Trigonal BiAlPAs from first principles

BiAlPAs was modelled from InAlPAs (R3m; itself made from InP by substitution) by replacing In by Bi.

Our DFT code relaxed the cell in r2SCAN, with our DFT code's soft PAW datasets, plane waves to 500 eV, Gaussian smearing of 0.1 eV. A copy was also relaxed with PBE (Quantum ESPRESSO) and the machine-learned potential PET-OMat-S.

Computing times, on virtual CPUs of a shared Intel Xeon (Granite Rapids) server
Method | k-points | One run
r2SCAN (our DFT code) | 10×10×10 | 3.1 min on 4 CPUs
r2SCAN (VASP) | 10×10×10 | not given
PBE (Quantum ESPRESSO) | 10×10×10 | not given
HSE06 (our DFT code) | 6×6×6 | 4 min on 8 CPUs
PET-OMat-S | n/a | under 1 s on 1 CPU
One run is the wall time to compute the 8-atom cell from scratch, at fixed geometry with those k-points, plus any analysis of its bands, orbitals and charges, which differs between methods.

A machine-learned potential finds that this structure, once disturbed, distorts and gains at least 96 meV per atom. The density of states is a broadened average over interpolated bands, and can be 20% or more from the value at the Fermi level itself. The formation energy's elemental references include orthorhombic P.

Formation energy (eV/atom): r2SCAN gives −0.153, PBE gives −0.108, PET-OMat-S gives −0.090
Volume per atom (Å³): r2SCAN gives 27.31, PBE gives 27.82, PET-OMat-S gives 27.93
Density of states at E_F (states/eV per atom): r2SCAN gives 0.26, PBE gives 0.28

It has no band gap in r2SCAN.

At 0 K, PET-OMat-S finds a vibration that is very soft or unstable.

data_BiAlPAs
_symmetry_space_group_name_H-M 'R3m'
_symmetry_Int_Tables_number 160
_cell_length_a 3.996
_cell_length_b 3.996
_cell_length_c 47.412
_cell_angle_alpha 90
_cell_angle_beta 90
_cell_angle_gamma 120
loop_
_atom_site_label
_atom_site_fract_x
_atom_site_fract_y
_atom_site_fract_z
Al1 0 0 0.9916
Al2 0 0 0.26
P1 0 0 0.8119
P2 0 0 0.3119
As1 0 0 0.0451
As2 0 0 0.5772
Bi1 0 0 0.7439
Bi2 0 0 0.5085